Relaxed structures: Ru3CuAl4

The amount of Zn in Ru3CuAl4 was varied, by putting it in place of one Al atom in cells of 32, 16 and 8 atoms. In each cell the atoms and the lattice relaxed.

Ru3CuAl4 (P4/mmm), relaxed in r2SCAN+rVV10 (VASP):
{"group": "P4/mmm", "cell": {"a": 4.188, "c": 5.99}, "sites": [["Al", "4i", 0, 0.5, 0.2578], ["Cu", "1a", 0, 0, 0], ["Ru", "1b", 0, 0, 0.5], ["Ru", "1c", 0.5, 0.5, 0], ["Ru", "1d", 0.5, 0.5, 0.5]]}

Ru3CuAl4 (P4/mmm), relaxed in HSE06 (our DFT code):
{"group": "P4/mmm", "cell": {"a": 4.192, "c": 5.982}, "sites": [["Al", "4i", 0, 0.5, 0.2634], ["Cu", "1a", 0, 0, 0], ["Ru", "1b", 0, 0, 0.5], ["Ru", "1c", 0.5, 0.5, 0], ["Ru", "1d", 0.5, 0.5, 0.5]]}

Zn substituting for Al in Ru3CuAl4 (P4/mmm), 6.25% Zn, relaxed in r2SCAN (our DFT code):
32
Lattice="0 8.3934 0 -8.3766 0 0 4.1883 4.1967 5.9939" pbc="T T T"
Cu -4.185 0 0.001
Cu -0.003 0 0.001
Ru -2.094 2.069 0.003
Ru -2.094 6.324 0.003
Al -4.185 2.095 1.548
Al -0.004 2.095 1.548
Al -6.282 4.197 1.548
Al -2.094 4.197 1.541
Al -4.185 6.298 1.548
Al -0.004 6.298 1.548
Al -6.282 8.393 1.546
Al -2.094 8.393 1.56
Ru -6.282 2.098 2.99
Ru -2.094 2.102 2.999
Ru -4.186 4.197 2.989
Ru -0.002 4.197 2.989
Ru -6.282 6.296 2.99
Ru -2.094 6.291 2.999
Ru -4.194 8.393 2.999
Ru 0.006 8.393 2.999
Al -2.094 4.197 4.442
Al 2.094 4.197 4.431
Al -4.19 6.293 4.442
Al 0.002 6.293 4.442
Al -2.094 8.393 4.437
Al -4.19 10.494 4.442
Al 0.002 10.494 4.442
Zn 2.094 8.393 4.516
Ru -2.094 6.294 5.99
Cu -4.184 8.393 5.992
Cu -0.004 8.393 5.992
Ru -2.094 10.493 5.99

Zn substituting for Al in Ru3CuAl4 (P4/mmm), 6.25% Zn, relaxed in PBEsol (our DFT code):
32
Lattice="0 8.3728 0 -8.356 0 0 4.178 4.1864 5.9864" pbc="T T T"
Cu -4.175 0 0.001
Cu -0.003 0 0.001
Ru -2.089 2.067 0.004
Ru -2.089 6.306 0.004
Al -4.175 2.09 1.539
Al -0.003 2.09 1.539
Al -6.267 4.186 1.538
Al -2.089 4.186 1.531
Al -4.175 6.283 1.539
Al -0.003 6.283 1.539
Al -6.267 8.373 1.54
Al -2.089 8.373 1.55
Ru -6.267 2.092 2.987
Ru -2.089 2.097 2.995
Ru -4.176 4.186 2.985
Ru -0.002 4.186 2.985
Ru -6.267 6.281 2.987
Ru -2.089 6.276 2.995
Ru -4.184 8.373 2.996
Ru 0.006 8.373 2.996
Al -2.089 4.186 4.443
Al 2.089 4.186 4.434
Al -4.181 6.279 4.443
Al 0.003 6.279 4.443
Al -2.089 8.373 4.439
Al -4.181 10.467 4.443
Al 0.003 10.467 4.443
Zn 2.089 8.373 4.511
Ru -2.089 6.279 5.983
Cu -4.176 8.373 5.982
Cu -0.002 8.373 5.982
Ru -2.089 10.467 5.983

Zn substituting for Al in Ru3CuAl4 (P4/mmm), 6.25% Zn, relaxed in HSE06 (our DFT code):
32
Lattice="0 8.396 0 -8.376 0 0 4.188 4.198 5.9834" pbc="T T T"
Ru -2.094 2.055 0.005
Cu -8.368 4.198 0.001
Cu -4.196 4.198 0.001
Ru -2.094 6.341 0.005
Cu -4.187 8.396 0.002
Cu -0.001 8.396 0.002
Al -4.184 2.097 1.573
Al -0.004 2.097 1.573
Al -6.282 4.198 1.577
Al -2.094 4.198 1.565
Al -4.184 6.299 1.573
Al -0.004 6.299 1.573
Al -6.282 8.396 1.581
Al -2.094 8.396 1.588
Ru -6.282 2.104 2.98
Ru -2.094 2.104 2.994
Ru -4.183 4.198 2.985
Ru -0.005 4.198 2.985
Ru -6.282 6.292 2.98
Ru -2.094 6.292 2.994
Ru -4.188 8.396 2.986
Ru 0 8.396 2.986
Al -2.094 4.198 4.406
Al 2.094 4.198 4.393
Al -4.192 6.298 4.403
Al 0.004 6.298 4.403
Al -2.094 8.396 4.4
Al -4.192 10.494 4.403
Al 0.004 10.494 4.403
Zn 2.094 8.396 4.494
Ru -2.094 6.296 5.978
Ru -2.094 10.496 5.978

Zn substituting for Al in Ru3CuAl4 (P4/mmm), 12.5% Zn, relaxed in r2SCAN (our DFT code):
16
Lattice="-4.1779 4.1949 0 -4.1779 -4.1949 0 4.1779 0 6.0098" pbc="T T T"
Ru -6.267 -2.068 0
Ru -6.267 2.068 0
Al -4.178 -2.097 1.546
Al -6.267 0 1.545
Al -4.178 2.097 1.546
Al -2.089 0 1.554
Ru -2.089 -2.102 3
Ru -4.182 0 2.998
Ru 0.004 0 2.998
Ru -2.089 2.102 3
Al -2.089 0 4.44
Al 0 -2.097 4.454
Zn 2.089 0 4.526
Al 0 2.097 4.454
Cu 0 0 6.009
Cu 4.178 0 6.009

Zn substituting for Al in Ru3CuAl4 (P4/mmm), 12.5% Zn, relaxed in PBEsol (our DFT code):
16
Lattice="-4.1668 4.1834 0 -4.1668 -4.1834 0 4.1668 0 6.0026" pbc="T T T"
Ru -6.25 -2.065 0
Ru -6.25 2.065 0
Al -4.167 -2.092 1.539
Al -6.25 0 1.537
Al -2.083 0 1.543
Al -4.167 2.092 1.539
Ru -2.083 -2.097 2.998
Ru -4.171 0 2.995
Ru 0.004 0 2.995
Ru -2.083 2.097 2.998
Al -2.083 0 4.443
Al 0 -2.092 4.456
Zn 2.083 0 4.522
Al 0 2.092 4.456
Cu 0.001 0 6
Cu 4.166 0 6

Zn substituting for Al in Ru3CuAl4 (P4/mmm), 12.5% Zn, relaxed in HSE06 (our DFT code):
16
Lattice="-4.1823 4.2032 0 -4.1823 -4.2032 0 4.1823 0 5.9866" pbc="T T T"
Ru -6.273 -2.055 0
Cu -8.361 0 0.003
Cu -4.186 0 0.003
Ru -6.273 2.055 0
Al -4.182 -2.102 1.566
Al -6.273 0 1.578
Al -2.091 0 1.573
Al -4.182 2.102 1.566
Ru -2.091 -2.101 2.985
Ru -4.182 0 2.979
Ru 0 0 2.979
Ru -2.091 2.101 2.985
Al 0 -2.102 4.405
Al -2.091 0 4.394
Al 0 2.102 4.405
Zn 2.091 0 4.498

Zn substituting for Al in Ru3CuAl4 (P4/mmm), 25% Zn, relaxed in r2SCAN (our DFT code):
8
Lattice="4.1634 0 0 0 4.197 0 0 0 6.0278" pbc="T T T"
Ru 2.082 2.099 0.002
Al 2.082 0 1.546
Al 0 2.099 1.544
Ru 0 0 3.001
Ru 2.082 2.099 3.003
Zn 2.082 0 4.524
Al 0 2.099 4.465
Cu 0 0 6.026

Zn substituting for Al in Ru3CuAl4 (P4/mmm), 25% Zn, relaxed in PBEsol (our DFT code):
8
Lattice="4.151 0 0 0 4.1832 0 0 0 6.0216" pbc="T T T"
Ru 2.076 2.092 0.002
Al 2.076 0 1.538
Al 0 2.092 1.538
Ru 0 0 3.001
Ru 2.076 2.092 3.002
Zn 2.076 0 4.521
Al 0 2.092 4.468
Cu 0 0 6.016

Zn substituting for Al in Ru3CuAl4 (P4/mmm), 25% Zn, relaxed in r2SCAN+rVV10 (VASP):
8
Lattice="4.1576 0 0 0 4.1913 0 0 0 6.029" pbc="T T T"
Ru 2.079 2.096 0.002
Al 2.079 0 1.542
Al 0 2.096 1.541
Ru 0 0 3.002
Ru 2.079 2.096 3.003
Zn 2.079 0 4.527
Al 0 2.096 4.47
Cu 0 0 6.028

Zn substituting for Al in Ru3CuAl4 (P4/mmm), 25% Zn, relaxed in HSE06 (our DFT code):
8
Lattice="4.162 0 0 0 4.2017 0 0 0 6.0249" pbc="T T T"
Cu 0 0 0.006
Ru 2.081 2.101 0.006
Al 2.081 0 1.576
Al 0 2.101 1.563
Ru 0 0 2.987
Ru 2.081 2.101 2.994
Al 0 2.101 4.435
Zn 2.081 0 4.509
